Crystal record: HfNb2VO8 (Pmmm)

This crystal was built from TiV3O8 (Pmmm; itself made from VO2 by substitution) by replacing Ti by Hf, then replacing 66.7% of the V by Nb in an ordered pattern.

Method
We optimised the atoms and lattice with plane-wave PBEsol in VASP, keeping the symmetry. We then ran PBE+U (GPAW; U = 3.25 eV on V 3d) on the result. For comparison we relaxed it with the machine-learned potential PET-OMat-S.

Computing times, on virtual CPUs of a shared server
Method | k-points | One run
PBEsol (VASP) | 11×5×5 | not given
PBE+U (GPAW) | 11×5×5 | 6.4 min on 8 CPUs
r2SCAN (VASP) | 11×5×5 | not given
PET-OMat-S | n/a | under 1 s on 1 CPU
One run is the wall time to compute the 12-atom cell from scratch, at fixed geometry with those k-points, plus any analysis of its bands, orbitals and charges, which differs between methods.

The density of states is a broadened average over interpolated bands, and can be 20% or more from the value at the Fermi level itself. PBEsol often misses the gap of magnetic compounds like this one. The spins were started parallel, and another order may lie lower.

Structure
The crystal is orthorhombic (Pmmm). Its primitive cell in extended XYZ format, in Å:
12
Lattice="-3.0519 0 0 0 -6.6687 0 0 0 6.779" pbc="T T T"
O 0 0 4.732
O 0 0 2.047
O -1.526 -1.994 3.389
O -1.526 -4.675 3.389
O 0 -3.334 1.342
O 0 -3.334 5.437
O -1.526 -5.323 0
O -1.526 -1.345 0
Hf 0 -3.334 3.389
V 0 0 0
Nb -1.526 0 3.389
Nb -1.526 -3.334 0

Stability
At 0 K, PET-OMat-S finds a vibration that is very soft or unstable.

Properties
Formation energy (eV/atom): PBEsol gives −2.825
Spin moment per atom (μB): PBEsol gives 0.20, PBE+U gives 0.18
Volume per atom (Å³): PBEsol gives 11.50, PET-OMat-S gives 12.13
Bulk modulus (GPa): PET-OMat-S gives 203
Density of states within 0.4 eV of E_F (states/eV per atom): PBEsol gives 0.43, PBE+U gives 0.23

It has no band gap in PBEsol, and the states at the Fermi level are mainly V d and Nb d.